InGaSTe (P3m1)

The starting structure is that of GaS (P6_3/mmc), with 1/2 of the S replaced by Te and 1/2 of the Ga replaced by In in one ordered arrangement.

r2SCAN+D3(BJ): meta-GGA DFT (VASP), gave the structure
HSE06+D3(BJ): hybrid DFT (VASP), at the r2SCAN+D3(BJ) geometry
rev-vdW-DF2: plane-wave DFT (VASP), relaxed for itself

Computing times, on virtual CPUs of a shared Intel Xeon server
Method | k-points | One run
r2SCAN+D3(BJ) (VASP) | 11×11×2 | not given
r2SCAN+D3(BJ) (GPAW) | 11×11×2 | 2.2 min on 6 CPUs
rev-vdW-DF2 (VASP) | 11×11×2 | not given
r2SCAN+rVV10 (VASP) | 11×11×2 | not given
HSE06+D3(BJ) (VASP) | 10×10×2 | not given
One run is the wall time to compute the 8-atom cell from scratch, at fixed geometry with those k-points, plus any analysis of its bands, orbitals and charges, which differs between methods. HSE06+D3(BJ) (VASP) takes its exact exchange from every second k-point along each axis.

Spin-orbit coupling is left out of the properties listed below, though the crystal holds Te. The formation energy's elemental references include the S8 molecule.

{"space_group": "P3m1 (No. 156)", "abc_angstrom": [3.962, 3.962, 16.701], "angles": [90, 90, 120], "sites": [["S", "1c", 0.6667, 0.3333, 0.388], ["S", "1c", 0.6667, 0.3333, 0.1108], ["Ga", "1b", 0.3333, 0.6667, 0.3344], ["Ga", "1c", 0.6667, 0.3333, 0.6659], ["In", "1c", 0.6667, 0.3333, 0.8212], ["In", "1b", 0.3333, 0.6667, 0.1771], ["Te", "1b", 0.3333, 0.6667, 0.9151], ["Te", "1b", 0.3333, 0.6667, 0.5875]]}

Property | Method and value
Band gap (eV) | r2SCAN+D3(BJ) gives 0.00, HSE06+D3(BJ) gives 0.26, rev-vdW-DF2 gives 0.00
Formation energy (eV/atom) | r2SCAN+D3(BJ) gives −0.518, rev-vdW-DF2 gives −0.409
Volume per atom (Å³) | r2SCAN+D3(BJ) gives 28.39, rev-vdW-DF2 gives 28.73

It has no band gap in r2SCAN+D3(BJ).